Relaxed structures: K2Li2PbO4

One point defect at a time was put into K2Li2PbO4: Li interstitial; F interstitial. The perfect cell has 27 atoms. Its lattice was held, and the atoms relaxed.

A neutral Li interstitial in K2Li2PbO4 (C2/m), 27-atom cell, relaxed in r2SCAN:
28
Lattice="-2.2089 3.377 5.901 -3.8635 1.6885 -5.9189 -6.0724 -5.0654 -0.0179" pbc="T T T"
O -4.638 -0.009 -4.634
K -6.452 -1.561 -3.46
K -6.662 1.645 -3.29
K -3.669 1.686 -2.661
Li -7.291 -3.361 -1.594
O -5.429 -3.375 -1.38
O -5.353 0.025 -1.349
O -5.337 3.356 -1.328
O -2.015 0.143 -0.963
O -8.097 -1.821 -0.945
O -8.115 1.682 -0.937
Li -9.886 -1.731 -0.116
Li -2.211 -1.634 -0.06
Li -3.814 0.041 -0.144
Li -9.881 1.693 -0.143
Pb -6.009 -1.636 0.038
Pb -12.071 -0.036 0.03
Li -8.293 -0.034 -0.007
Pb -6.088 1.688 -0.033
Li -2.292 1.663 0.263
O -3.956 -1.662 0.781
O -10.027 -0.013 0.834
O -4.062 1.676 0.881
O -6.777 -3.373 1.317
O -6.825 0.021 1.291
K -8.659 -1.81 2.521
K -5.644 1.704 3.247
K -5.635 -1.72 3.302

A neutral Li interstitial in K2Li2PbO4 (C2/m), 27-atom cell, relaxed in PBEsol:
28
Lattice="-2.2099 3.3775 5.8773 -3.8638 1.6887 -5.8946 -6.0737 -5.0662 -0.0173" pbc="T T T"
O -4.641 -0.002 -4.605
K -6.449 -1.56 -3.458
K -6.673 1.642 -3.274
K -3.677 1.687 -2.642
Li -7.29 -3.36 -1.597
O -5.426 -3.378 -1.383
O -5.352 0.021 -1.355
O -5.337 3.364 -1.33
O -2.013 0.143 -0.964
O -8.1 -1.821 -0.946
O -8.123 1.682 -0.945
Li -9.894 -1.731 -0.106
Li -2.206 -1.632 -0.066
Li -3.819 0.041 -0.137
Li -9.889 1.694 -0.143
Pb -6.01 -1.637 0.036
Pb -12.074 -0.033 0.031
Li -8.291 -0.035 -0.012
Pb -6.089 1.688 -0.031
Li -2.289 1.662 0.265
O -3.955 -1.663 0.787
O -10.029 -0.012 0.84
O -4.057 1.676 0.893
O -6.775 -3.374 1.323
O -6.83 0.016 1.296
K -8.659 -1.813 2.51
K -5.643 1.705 3.233
K -5.634 -1.726 3.289

A neutral Li interstitial in K2Li2PbO4 (C2/m), 27-atom cell, relaxed in r2SCAN+rVV10:
28
Lattice="-2.1905 3.3623 5.86 -3.8549 1.6812 -5.8866 -6.0455 -5.0435 -0.0266" pbc="T T T"
O -4.631 -0.008 -4.604
K -6.43 -1.548 -3.437
K -6.629 1.642 -3.279
K -3.649 1.677 -2.653
Li -7.26 -3.347 -1.62
O -5.399 -3.36 -1.386
O -5.329 0.023 -1.357
O -5.31 3.343 -1.335
O -8.064 -1.811 -0.958
O -2.008 0.14 -0.968
O -8.083 1.673 -0.948
Li -9.837 1.685 -0.151
Li -9.842 -1.723 -0.127
Li -2.204 -1.626 -0.064
Li -3.796 0.04 -0.149
Pb -5.985 -1.63 0.029
Pb -12.018 -0.035 0.011
Li -8.26 -0.035 -0.015
Pb -6.062 1.68 -0.04
Li -2.282 1.656 0.252
O -3.939 -1.654 0.78
O -9.982 -0.014 0.835
O -4.044 1.668 0.876
O -6.752 -3.359 1.306
O -6.8 0.02 1.284
K -8.616 -1.809 2.497
K -5.614 1.695 3.218
K -5.599 -1.709 3.266

A neutral F interstitial in K2Li2PbO4 (C2/m), 27-atom cell, spin-polarized, relaxed in r2SCAN:
28
Lattice="-2.2089 3.377 5.901 -3.8635 1.6885 -5.9189 -6.0724 -5.0654 -0.0179" pbc="T T T"
Li -6.122 -0.179 -5.62
O -4.518 0.049 -4.596
K -6.645 1.659 -3.317
K -6.635 -1.973 -3.207
K -3.779 1.958 -2.733
F -1.825 0.897 -2.135
O -5.38 3.47 -1.355
O -5.307 0.041 -1.314
O -8.048 -1.575 -0.862
O -8.037 1.733 -0.855
O -2.05 -0.201 -0.358
Li -2.191 1.692 -0.226
Li -9.839 -1.639 -0.142
Li -9.871 1.729 -0.115
Pb -6.04 -1.645 -0.048
Pb -12.025 0.04 -0.049
Li -3.882 0.006 0.024
Li -8.258 0.064 0.031
Pb -6.041 1.735 -0.007
O -10.043 0.037 0.722
O -4.028 1.747 0.744
O -4.075 -1.699 0.914
O -6.771 -3.356 1.164
O -6.723 0.049 1.283
K -8.509 -1.783 2.322
K -5.575 -1.53 3.296
K -5.503 2.002 3.311
O -7.47 0.049 4.59

A neutral F interstitial in K2Li2PbO4 (C2/m), 27-atom cell, spin-polarized, relaxed in PBEsol:
28
Lattice="-2.2099 3.3775 5.8773 -3.8638 1.6887 -5.8946 -6.0737 -5.0662 -0.0173" pbc="T T T"
Li -6.12 -0.18 -5.6
O -4.522 0.048 -4.56
K -6.643 1.647 -3.305
K -6.645 -1.985 -3.193
K -3.783 1.966 -2.722
F -1.84 0.885 -2.153
O -5.376 3.461 -1.358
O -5.298 0.042 -1.316
O -8.057 -1.578 -0.871
O -8.043 1.732 -0.865
O -2.032 -0.201 -0.332
Li -2.184 1.688 -0.223
Li -9.848 -1.641 -0.139
Pb -12.038 0.044 -0.056
Li -9.883 1.732 -0.113
Pb -6.042 -1.641 -0.046
Li -3.867 0.007 0.032
Li -8.26 0.063 0.023
Pb -6.04 1.732 -0.009
O -10.05 0.038 0.721
O -4.028 1.748 0.761
O -4.07 -1.699 0.921
O -6.763 -3.338 1.178
O -6.734 0.05 1.285
K -8.511 -1.792 2.31
K -5.579 -1.519 3.282
K -5.496 2.015 3.307
O -7.476 0.053 4.557

A neutral F interstitial in K2Li2PbO4 (C2/m), 27-atom cell, spin-polarized, relaxed in r2SCAN+rVV10:
28
Lattice="-2.1905 3.3623 5.86 -3.8549 1.6812 -5.8866 -6.0455 -5.0435 -0.0266" pbc="T T T"
Li -6.109 -0.186 -5.584
O -4.511 0.044 -4.564
K -6.611 1.665 -3.306
K -6.596 -1.945 -3.202
K -3.752 1.944 -2.729
F -1.797 0.914 -2.102
O -5.356 3.455 -1.367
O -5.279 0.041 -1.325
O -8.02 -1.563 -0.876
O -8.006 1.725 -0.868
O -2.051 -0.21 -0.364
Li -9.798 -1.63 -0.154
Li -2.192 1.683 -0.23
Pb -6.017 -1.639 -0.061
Pb -11.98 0.039 -0.072
Li -9.829 1.718 -0.129
Li -3.868 0.003 0.022
Li -8.227 0.065 0.023
Pb -6.015 1.728 -0.017
O -10.006 0.036 0.72
O -4.007 1.739 0.741
O -4.06 -1.696 0.912
O -6.752 -3.343 1.147
O -6.696 0.048 1.272
K -8.465 -1.77 2.297
K -5.54 -1.533 3.261
K -5.464 1.98 3.28
O -7.421 0.049 4.538
